Relaxed structures: Ga7P2As2Sb3

In Ga7P2As2Sb3, one Ga atom in 14 (next to 4 Sb) was replaced by Al, Zn or Cd. All runs used one cell of 28 atoms, in which the atoms and the lattice relaxed.

Ga7P2As2Sb3 (P1), relaxed in r2SCAN:
28
Lattice="1.1432 4.1079 -5.6518 -1.1433 4.1084 5.6521 13.5779 -2.054 5.681" pbc="T T T"
Sb 3.033 4.108 -3.789
Ga 2.754 2.053 -2.251
As 4.53 2.054 -0.554
Ga 14.665 2.054 0.148
P 8.345 2.054 0.18
Ga 4.298 4.108 0.811
Sb 12.19 2.054 0.992
Ga 8.139 4.108 1.514
Sb 1.89 4.108 1.863
Ga 11.821 0 2.528
Ga 11.821 4.108 2.528
As 5.93 0 2.647
As 5.93 4.108 2.647
P 9.617 0 3.396
Ga 1.611 2.054 3.401
P 9.617 4.109 3.396
Ga 5.62 2.054 4.038
Ga 5.62 6.162 4.038
Sb 13.821 0.001 4.268
Sb 13.821 4.109 4.269
Ga 9.29 2.054 4.675
Ga 9.29 6.162 4.675
As 3.387 2.054 5.098
P 7.201 2.054 5.832
Ga 13.522 2.055 5.8
Ga 3.155 4.108 6.463
Sb 11.047 2.054 6.644
Ga 6.996 4.108 7.166

Ga7P2As2Sb3 (P1), relaxed in PBEsol:
28
Lattice="1.142 4.0922 -5.646 -1.1422 4.0929 5.6465 13.5502 -2.0462 5.6724" pbc="T T T"
Sb 3.031 4.092 -3.789
Ga 2.749 2.046 -2.239
As 4.526 2.046 -0.553
P 8.329 2.046 0.18
Ga 14.631 2.046 0.157
Ga 4.297 4.092 0.811
Sb 12.158 2.047 0.983
Ga 8.128 4.092 1.503
Sb 1.889 4.093 1.858
Ga 11.79 0 2.529
Ga 11.789 4.093 2.529
As 5.926 0 2.645
As 5.926 4.093 2.646
P 9.591 0.001 3.39
Ga 1.607 2.046 3.407
P 9.591 4.093 3.391
Ga 5.615 2.046 4.031
Ga 5.615 6.139 4.031
Sb 13.791 0 4.254
Sb 13.791 4.093 4.255
Ga 9.263 2.047 4.659
Ga 9.263 6.139 4.659
As 3.384 2.047 5.093
P 7.187 2.047 5.827
Ga 13.489 2.046 5.803
Ga 3.155 4.092 6.458
Sb 11.016 2.047 6.629
Ga 6.986 4.093 7.149

Ga7P2As2Sb3 (P1), relaxed in r2SCAN+D3(BJ):
28
Lattice="1.1373 4.0865 -5.6222 -1.1373 4.0869 5.6225 13.5131 -2.0432 5.6525" pbc="T T T"
Sb 3.021 4.086 -3.77
Ga 2.741 2.042 -2.236
As 4.51 2.043 -0.551
P 8.303 2.043 0.181
Ga 14.594 2.044 0.152
Ga 4.28 4.086 0.807
Sb 12.129 2.043 0.986
Ga 8.101 4.087 1.505
Sb 1.883 4.086 1.853
Ga 11.764 0 2.518
Ga 11.764 4.086 2.518
As 5.904 0 2.634
As 5.904 4.087 2.635
P 9.569 0 3.38
Ga 1.603 2.043 3.386
P 9.569 4.087 3.38
Ga 5.594 2.043 4.016
Ga 5.594 6.13 4.016
Sb 13.755 0.001 4.246
Sb 13.755 4.088 4.246
Ga 9.244 2.044 4.648
Ga 9.244 6.13 4.649
As 3.373 2.043 5.072
P 7.166 2.044 5.803
Ga 13.456 2.045 5.774
Ga 3.143 4.087 6.429
Sb 10.992 2.044 6.608
Ga 6.964 4.087 7.127

Ga7P2As2Sb3 (P1), relaxed in HSE06:
28
Lattice="1.1464 4.1119 -5.6706 -1.1461 4.1109 5.6699 13.5997 -2.0557 5.6969" pbc="T T T"
Sb 3.036 4.111 -3.803
Ga 2.754 2.056 -2.259
As 4.535 2.055 -0.558
Ga 14.69 2.057 0.146
P 8.361 2.056 0.177
Ga 4.3 4.111 0.814
Sb 12.214 2.056 0.992
Ga 8.154 4.112 1.518
Sb 1.889 4.111 1.868
Ga 11.845 0.001 2.534
Ga 11.845 4.112 2.534
As 5.939 0 2.652
As 5.939 4.111 2.652
P 9.636 0 3.404
Ga 1.608 2.055 3.411
P 9.636 4.111 3.404
Ga 5.629 2.056 4.051
Ga 5.629 6.167 4.051
Sb 13.843 0 4.279
Sb 13.844 4.112 4.279
Ga 9.309 2.056 4.69
Ga 9.309 6.167 4.689
As 3.389 2.055 5.112
P 7.215 2.055 5.848
Ga 13.544 2.056 5.816
Ga 3.153 4.111 6.484
Sb 11.067 2.056 6.662
Ga 7.008 4.111 7.188

Ga7P2As2Sb3 (P1), relaxed in LC-ωPBE+SOC:
28
Lattice="1.1229 4.0279 -5.5753 -1.1246 4.0248 5.5727 13.333 -2.0177 5.6007" pbc="T T T"
Sb 2.974 4.03 -3.737
Ga 2.696 2.018 -2.216
As 4.444 2.01 -0.551
Ga 14.403 2.002 0.15
P 8.195 2.012 0.171
Ga 4.206 4.024 0.796
Sb 11.978 2.014 0.974
Ga 7.988 4.026 1.49
Sb 1.85 4.028 1.837
Ga 11.624 0.003 2.495
Ga 11.623 4.029 2.494
As 5.816 -0.002 2.602
As 5.815 4.024 2.601
P 9.449 -0.003 3.344
P 9.448 4.023 3.343
Ga 1.572 2.017 3.358
Ga 5.512 2.012 3.976
Ga 5.511 6.038 3.974
Sb 13.574 -0.013 4.21
Sb 13.573 4.013 4.209
Ga 9.134 2.011 4.611
Ga 9.133 6.037 4.61
As 3.32 2.008 5.023
P 7.072 2.01 5.745
Ga 13.279 2 5.724
Ga 3.082 4.022 6.37
Sb 10.854 2.013 6.548
Ga 6.864 4.024 7.064

Al substituting for Ga (next to 4 Sb) in Ga7P2As2Sb3 (P1), 1 in 14, relaxed in r2SCAN:
28
Lattice="1.1436 4.1099 -5.654 -1.1436 4.1103 5.6542 13.5949 -2.0549 5.6858" pbc="T T T"
Sb 3.035 4.11 -3.791
Ga 2.763 2.054 -2.25
As 4.539 2.056 -0.551
Ga 14.683 2.055 0.147
P 8.355 2.055 0.182
Ga 4.316 4.11 0.815
Sb 12.206 2.055 0.994
Ga 8.151 4.11 1.518
Sb 1.912 4.11 1.868
Ga 11.829 -0.001 2.53
Ga 11.831 4.111 2.53
As 5.936 0 2.65
As 5.944 4.11 2.652
P 9.624 0.001 3.4
Ga 1.618 2.056 3.403
P 9.627 4.11 3.401
Ga 5.625 2.055 4.041
Ga 5.629 6.165 4.042
Sb 13.84 -0.003 4.263
Sb 13.84 4.114 4.263
Ga 9.29 2.055 4.677
Ga 9.301 6.165 4.68
As 3.392 2.054 5.103
P 7.204 2.055 5.835
Al 13.538 2.055 5.811
Ga 3.159 4.11 6.467
Sb 11.043 2.056 6.645
Ga 7.003 4.11 7.171

Al substituting for Ga (next to 4 Sb) in Ga7P2As2Sb3 (P1), 1 in 14, relaxed in PBEsol:
28
Lattice="1.1421 4.0943 -5.6474 -1.1422 4.0945 5.6476 13.5708 -2.0471 5.6778" pbc="T T T"
Sb 3.033 4.094 -3.79
Ga 2.758 2.047 -2.237
As 4.535 2.048 -0.55
P 8.342 2.047 0.183
Ga 14.652 2.047 0.157
Ga 4.319 4.094 0.816
Sb 12.177 2.047 0.986
Ga 8.143 4.094 1.506
Sb 1.916 4.095 1.864
Ga 11.8 0 2.532
Ga 11.802 4.094 2.531
As 5.934 0 2.648
As 5.943 4.094 2.651
P 9.601 0.001 3.395
Ga 1.614 2.047 3.408
P 9.605 4.094 3.395
Ga 5.62 2.046 4.033
Ga 5.626 6.142 4.035
Sb 13.813 -0.004 4.249
Sb 13.814 4.099 4.249
Ga 9.264 2.048 4.66
Ga 9.277 6.142 4.665
As 3.39 2.046 5.097
P 7.191 2.048 5.829
Al 13.509 2.047 5.816
Ga 3.16 4.094 6.462
Sb 11.012 2.048 6.631
Ga 6.995 4.095 7.154

Al substituting for Ga (next to 4 Sb) in Ga7P2As2Sb3 (P1), 1 in 14, relaxed in r2SCAN+D3(BJ):
28
Lattice="1.1376 4.0883 -5.6245 -1.1377 4.0887 5.6248 13.5311 -2.0441 5.6575" pbc="T T T"
Sb 3.022 4.088 -3.771
Ga 2.75 2.043 -2.235
As 4.519 2.045 -0.547
P 8.315 2.044 0.184
Ga 14.613 2.044 0.151
Ga 4.299 4.089 0.811
Sb 12.145 2.044 0.988
Ga 8.114 4.089 1.508
Sb 1.906 4.089 1.857
Ga 11.772 -0.001 2.52
Ga 11.774 4.089 2.519
As 5.91 0 2.637
As 5.918 4.089 2.64
P 9.577 0.001 3.384
Ga 1.611 2.045 3.388
P 9.58 4.088 3.384
Ga 5.599 2.044 4.019
Ga 5.604 6.133 4.02
Sb 13.775 -0.004 4.24
Sb 13.775 4.093 4.24
Ga 9.244 2.045 4.651
Ga 9.256 6.133 4.654
As 3.378 2.044 5.077
P 7.169 2.045 5.807
Al 13.474 2.045 5.785
Ga 3.146 4.088 6.434
Sb 10.988 2.045 6.609
Ga 6.971 4.088 7.132

Al substituting for Ga (next to 4 Sb) in Ga7P2As2Sb3 (P1), 1 in 14, relaxed in HSE06:
28
Lattice="1.1464 4.1132 -5.6711 -1.1462 4.1121 5.6704 13.614 -2.0563 5.7002" pbc="T T T"
Sb 3.037 4.113 -3.804
Ga 2.761 2.056 -2.258
As 4.542 2.057 -0.556
Ga 14.705 2.058 0.146
P 8.37 2.057 0.18
Ga 4.315 4.112 0.817
Sb 12.226 2.057 0.993
Ga 8.164 4.113 1.52
Sb 1.907 4.112 1.871
Ga 11.852 0.001 2.535
Ga 11.854 4.114 2.536
As 5.944 0 2.654
As 5.951 4.112 2.656
P 9.643 0.001 3.407
Ga 1.613 2.056 3.413
P 9.645 4.112 3.407
Ga 5.632 2.056 4.053
Ga 5.636 6.169 4.053
Sb 13.859 -0.002 4.275
Sb 13.859 4.114 4.276
Ga 9.31 2.057 4.691
Ga 9.319 6.169 4.693
As 3.393 2.055 5.115
P 7.218 2.056 5.849
Al 13.557 2.056 5.825
Ga 3.157 4.112 6.486
Sb 11.065 2.056 6.663
Ga 7.014 4.113 7.191

Al substituting for Ga (next to 4 Sb) in Ga7P2As2Sb3 (P1), 1 in 14, relaxed in LC-ωPBE+SOC:
28
Lattice="1.1229 4.0308 -5.5765 -1.1247 4.0276 5.5738 13.3566 -2.0195 5.6065" pbc="T T T"
Sb 2.979 4.031 -3.739
Ga 2.707 2.015 -2.219
As 4.455 2.013 -0.55
P 8.209 2.013 0.175
Ga 14.426 2.016 0.154
Ga 4.233 4.026 0.802
Sb 11.997 2.013 0.977
Ga 8.005 4.028 1.495
Sb 1.884 4.024 1.847
Ga 11.636 -0.001 2.496
Ga 11.637 4.028 2.499
As 5.825 -0.003 2.605
As 5.835 4.025 2.608
P 9.462 -0.002 3.348
P 9.464 4.025 3.35
Ga 1.579 2.013 3.363
Ga 5.517 2.012 3.979
Ga 5.523 6.042 3.978
Sb 13.601 -0.016 4.198
Sb 13.598 4.036 4.204
Ga 9.133 2.012 4.613
Ga 9.148 6.042 4.615
As 3.326 2.008 5.029
P 7.074 2.01 5.749
Al 13.303 2.009 5.735
Ga 3.091 4.027 6.373
Sb 10.845 2.009 6.552
Ga 6.875 4.027 7.068

Zn substituting for Ga (next to 4 Sb) in Ga7P2As2Sb3 (P1), 1 in 14, relaxed in r2SCAN:
28
Lattice="1.1486 4.0363 -5.7026 -1.1488 4.0368 5.7028 13.6098 -2.0183 5.7253" pbc="T T T"
Sb 3.044 4.037 -3.834
Ga 2.768 1.989 -2.252
As 4.549 2.026 -0.562
Ga 14.702 2.018 0.146
P 8.368 2.019 0.174
Ga 4.315 4.036 0.853
Sb 12.22 2.019 0.979
Ga 8.166 4.038 1.528
Sb 1.896 4.036 1.831
Ga 11.84 -0.029 2.556
Ga 11.845 4.065 2.557
As 5.942 0 2.662
As 5.96 4.036 2.669
P 9.629 0.005 3.413
P 9.636 4.032 3.415
Ga 1.615 2.046 3.451
Ga 5.628 2.018 4.079
Ga 5.637 6.054 4.08
Sb 13.856 0.038 4.272
Sb 13.856 3.998 4.273
Ga 9.299 2.019 4.73
Ga 9.309 6.055 4.71
As 3.393 2.01 5.14
P 7.203 2.018 5.874
Zn 13.544 2.018 5.909
Ga 3.161 4.036 6.526
Sb 11.088 2.019 6.648
Ga 7.007 4.035 7.228

Zn substituting for Ga (next to 4 Sb) in Ga7P2As2Sb3 (P1), 1 in 14, relaxed in PBEsol:
28
Lattice="1.1488 4.0184 -5.6899 -1.149 4.0191 5.6904 13.5679 -2.0093 5.7038" pbc="T T T"
Sb 3.041 4.019 -3.83
Ga 2.758 1.978 -2.246
As 4.541 2.018 -0.564
Ga 14.657 2.009 0.134
P 8.346 2.01 0.172
Ga 4.307 4.018 0.851
Sb 12.179 2.01 0.967
Ga 8.147 4.02 1.515
Sb 1.89 4.018 1.818
Ga 11.799 -0.03 2.546
Ga 11.803 4.049 2.547
As 5.932 0.001 2.655
As 5.951 4.018 2.663
P 9.595 0.006 3.402
Ga 1.606 2.039 3.444
P 9.602 4.014 3.405
Ga 5.613 2.009 4.067
Ga 5.623 6.028 4.068
Sb 13.812 0.048 4.251
Sb 13.812 3.971 4.253
Ga 9.264 2.01 4.71
Ga 9.274 6.028 4.689
As 3.385 2.001 5.125
P 7.181 2.009 5.861
Zn 13.496 2.009 5.893
Ga 3.153 4.018 6.511
Sb 11.052 2.01 6.622
Ga 6.988 4.018 7.204

Zn substituting for Ga (next to 4 Sb) in Ga7P2As2Sb3 (P1), 1 in 14, relaxed in r2SCAN+D3(BJ):
28
Lattice="1.1443 4.0128 -5.6746 -1.1444 4.0133 5.6749 13.545 -2.0065 5.6946" pbc="T T T"
Sb 3.033 4.013 -3.817
Ga 2.754 1.977 -2.239
As 4.531 2.014 -0.561
Ga 14.632 2.006 0.146
P 8.329 2.008 0.173
Ga 4.298 4.013 0.848
Sb 12.159 2.007 0.971
Ga 8.128 4.014 1.517
Sb 1.889 4.013 1.818
Ga 11.782 -0.029 2.544
Ga 11.787 4.042 2.545
As 5.916 0.001 2.648
As 5.935 4.012 2.655
P 9.582 0.005 3.395
Ga 1.606 2.035 3.436
P 9.589 4.009 3.397
Ga 5.601 2.007 4.057
Ga 5.611 6.019 4.058
Sb 13.791 0.039 4.246
Sb 13.79 3.974 4.248
Ga 9.252 2.007 4.704
Ga 9.262 6.02 4.683
As 3.379 1.999 5.113
P 7.167 2.006 5.845
Zn 13.477 2.006 5.881
Ga 3.148 4.013 6.493
Sb 11.034 2.007 6.611
Ga 6.974 4.012 7.19

Cd substituting for Ga (next to 4 Sb) in Ga7P2As2Sb3 (P1), 1 in 14, relaxed in r2SCAN:
28
Lattice="1.1532 4.065 -5.7032 -1.1534 4.0667 5.7044 13.7163 -2.0322 5.7368" pbc="T T T"
Sb 3.066 4.067 -3.834
Ga 2.83 2.013 -2.257
As 4.607 2.046 -0.543
P 8.437 2.035 0.19
Ga 14.811 2.034 0.159
Ga 4.427 4.065 0.864
Sb 12.313 2.035 0.991
Ga 8.237 4.067 1.543
Sb 2.049 4.066 1.9
Ga 11.887 -0.019 2.546
Ga 11.9 4.084 2.551
As 5.979 0.002 2.674
As 6.043 4.064 2.699
P 9.677 0.012 3.431
Ga 1.663 2.052 3.446
P 9.7 4.056 3.439
Ga 5.657 2.033 4.086
Ga 5.694 6.1 4.093
Sb 13.983 -0.053 4.187
Sb 13.982 4.12 4.195
Ga 9.304 2.033 4.725
Ga 9.379 6.099 4.724
As 3.428 2.022 5.159
P 7.224 2.031 5.889
Cd 13.644 2.03 5.95
Ga 3.19 4.067 6.529
Sb 11.032 2.033 6.674
Ga 7.047 4.065 7.241

Cd substituting for Ga (next to 4 Sb) in Ga7P2As2Sb3 (P1), 1 in 14, relaxed in PBEsol:
28
Lattice="1.1507 4.0428 -5.6917 -1.1511 4.0439 5.6924 13.6737 -2.0216 5.7222" pbc="T T T"
Sb 3.057 4.044 -3.83
Ga 2.818 1.999 -2.246
As 4.595 2.034 -0.543
P 8.412 2.024 0.191
Ga 14.761 2.023 0.157
Ga 4.419 4.042 0.868
Sb 12.269 2.023 0.983
Ga 8.22 4.045 1.533
Sb 2.04 4.042 1.885
Ga 11.844 -0.021 2.542
Ga 11.859 4.065 2.548
As 5.968 0.002 2.669
As 6.034 4.041 2.696
P 9.643 0.011 3.423
Ga 1.653 2.042 3.445
P 9.667 4.033 3.431
Ga 5.641 2.02 4.078
Ga 5.679 6.066 4.085
Sb 13.936 -0.046 4.172
Sb 13.936 4.09 4.18
Ga 9.268 2.022 4.708
Ga 9.345 6.065 4.709
As 3.418 2.009 5.148
P 7.201 2.02 5.878
Cd 13.603 2.019 5.934
Ga 3.181 4.044 6.52
Sb 11.003 2.022 6.647
Ga 7.03 4.042 7.22

Cd substituting for Ga (next to 4 Sb) in Ga7P2As2Sb3 (P1), 1 in 14, relaxed in r2SCAN+D3(BJ):
28
Lattice="1.147 4.0419 -5.6719 -1.1471 4.0443 5.6736 13.6517 -2.0206 5.7074" pbc="T T T"
Sb 3.052 4.044 -3.814
Ga 2.816 2.002 -2.241
As 4.586 2.034 -0.54
P 8.396 2.024 0.192
Ga 14.738 2.024 0.165
Ga 4.411 4.042 0.861
Sb 12.252 2.024 0.986
Ga 8.201 4.045 1.534
Sb 2.043 4.043 1.887
Ga 11.829 -0.018 2.536
Ga 11.844 4.061 2.542
As 5.952 0.003 2.66
As 6.019 4.042 2.687
P 9.63 0.012 3.414
Ga 1.654 2.04 3.43
P 9.654 4.033 3.423
Ga 5.629 2.021 4.064
Ga 5.668 6.066 4.071
Sb 13.917 -0.052 4.163
Sb 13.916 4.098 4.172
Ga 9.255 2.022 4.697
Ga 9.333 6.065 4.699
As 3.413 2.011 5.131
P 7.187 2.02 5.859
Cd 13.579 2.018 5.924
Ga 3.177 4.045 6.495
Sb 10.978 2.022 6.636
Ga 7.015 4.043 7.201

Cd substituting for Ga (next to 4 Sb) in Ga7P2As2Sb3 (P1), 1 in 14, relaxed in HSE06:
28
Lattice="1.1557 4.0628 -5.7213 -1.1557 4.0618 5.7206 13.7547 -2.0316 5.7566" pbc="T T T"
Sb 3.074 4.063 -3.83
Ga 2.838 2 -2.261
As 4.615 2.039 -0.545
P 8.46 2.032 0.191
Ga 14.839 2.033 0.221
Ga 4.434 4.062 0.866
Sb 12.338 2.033 1.008
Ga 8.26 4.067 1.55
Sb 2.049 4.06 1.885
Ga 11.918 -0.032 2.555
Ga 11.933 4.096 2.559
As 5.996 0.001 2.683
As 6.059 4.06 2.7
P 9.708 0.006 3.441
P 9.732 4.056 3.447
Ga 1.669 2.062 3.459
Ga 5.671 2.033 4.102
Ga 5.708 6.091 4.109
Sb 14.026 -0.098 4.183
Sb 14.025 4.159 4.188
Ga 9.332 2.032 4.74
Ga 9.403 6.093 4.744
As 3.435 2.022 5.174
P 7.248 2.029 5.901
Cd 13.694 2.03 5.948
Ga 3.197 4.061 6.557
Sb 11.081 2.03 6.673
Ga 7.067 4.058 7.266
